Relaxed structures: Si2GeSn

Biaxial strain was applied to Si2GeSn in the (0001) plane. Positive strain is tensile. The atoms and the rest of the lattice relaxed, so that the only stress is the imposed one.

Si2GeSn (P3m1), relaxed in PBE (VASP):
{"group": "P3m1", "cell": {"a": 4.113, "c": 6.796}, "sites": [["Ge", "1b", "1/3", "2/3", 0.437], ["Si", "1b", "1/3", "2/3", 0.0781], ["Si", "1c", "2/3", "1/3", 0.549], ["Sn", "1c", "2/3", "1/3", 0.9358]]}

Si2GeSn (P3m1), -3% biaxial strain in the (0001) plane, relaxed in PBE (VASP):
{"group": "P3m1", "cell": {"a": 3.99, "c": 6.871}, "sites": [["Ge", "1b", "1/3", "2/3", 0.4352], ["Si", "1b", "1/3", "2/3", 0.0821], ["Si", "1c", "2/3", "1/3", 0.5509], ["Sn", "1c", "2/3", "1/3", 0.9318]]}

Si2GeSn (P3m1), -3% biaxial strain in the (0001) plane, relaxed in r2SCAN (GPAW):
{"group": "P3m1", "cell": {"a": 3.953, "c": 6.818}, "sites": [["Ge", "1b", "1/3", "2/3", 0.4349], ["Si", "1b", "1/3", "2/3", 0.0817], ["Si", "1c", "2/3", "1/3", 0.5515], ["Sn", "1c", "2/3", "1/3", 0.9319]]}

Si2GeSn (P3m1), -1.5% biaxial strain in the (0001) plane, relaxed in PBE (VASP):
{"group": "P3m1", "cell": {"a": 4.051, "c": 6.832}, "sites": [["Ge", "1b", "1/3", "2/3", 0.4361], ["Si", "1b", "1/3", "2/3", 0.0799], ["Si", "1c", "2/3", "1/3", 0.55], ["Sn", "1c", "2/3", "1/3", 0.934]]}

Si2GeSn (P3m1), -1.5% biaxial strain in the (0001) plane, relaxed in r2SCAN (GPAW):
{"group": "P3m1", "cell": {"a": 4.014, "c": 6.782}, "sites": [["Ge", "1b", "1/3", "2/3", 0.4358], ["Si", "1b", "1/3", "2/3", 0.0797], ["Si", "1c", "2/3", "1/3", 0.5505], ["Sn", "1c", "2/3", "1/3", 0.934]]}

Si2GeSn (P3m1), +1.5% biaxial strain in the (0001) plane, relaxed in PBE (VASP):
{"group": "P3m1", "cell": {"a": 4.175, "c": 6.767}, "sites": [["Ge", "1b", "1/3", "2/3", 0.4377], ["Si", "1b", "1/3", "2/3", 0.0763], ["Si", "1c", "2/3", "1/3", 0.5484], ["Sn", "1c", "2/3", "1/3", 0.9377]]}

Si2GeSn (P3m1), +1.5% biaxial strain in the (0001) plane, relaxed in r2SCAN (GPAW):
{"group": "P3m1", "cell": {"a": 4.136, "c": 6.72}, "sites": [["Ge", "1b", "1/3", "2/3", 0.4373], ["Si", "1b", "1/3", "2/3", 0.0761], ["Si", "1c", "2/3", "1/3", 0.549], ["Sn", "1c", "2/3", "1/3", 0.9376]]}

Si2GeSn (P3m1), +3% biaxial strain in the (0001) plane, relaxed in PBE (VASP):
{"group": "P3m1", "cell": {"a": 4.236, "c": 6.735}, "sites": [["Ge", "1b", "1/3", "2/3", 0.4386], ["Si", "1b", "1/3", "2/3", 0.0745], ["Si", "1c", "2/3", "1/3", 0.5474], ["Sn", "1c", "2/3", "1/3", 0.9395]]}

Si2GeSn (P3m1), +3% biaxial strain in the (0001) plane, relaxed in r2SCAN (GPAW):
{"group": "P3m1", "cell": {"a": 4.197, "c": 6.692}, "sites": [["Ge", "1b", "1/3", "2/3", 0.4381], ["Si", "1b", "1/3", "2/3", 0.0746], ["Si", "1c", "2/3", "1/3", 0.5482], ["Sn", "1c", "2/3", "1/3", 0.9391]]}

Si2GeSn (P3m1), +3% biaxial strain in the (0001) plane, other dimensions held, relaxed in PBE (VASP):
{"group": "P3m1", "cell": {"a": 4.236, "c": 6.797}, "sites": [["Ge", "1b", "1/3", "2/3", 0.4379], ["Si", "1b", "1/3", "2/3", 0.0751], ["Si", "1c", "2/3", "1/3", 0.548], ["Sn", "1c", "2/3", "1/3", 0.939]]}

Si2GeSn (P3m1), +3% biaxial strain in the (0001) plane, other dimensions held, relaxed in r2SCAN (GPAW):
{"group": "P3m1", "cell": {"a": 4.197, "c": 6.749}, "sites": [["Ge", "1b", "1/3", "2/3", 0.4374], ["Si", "1b", "1/3", "2/3", 0.0752], ["Si", "1c", "2/3", "1/3", 0.5487], ["Sn", "1c", "2/3", "1/3", 0.9387]]}
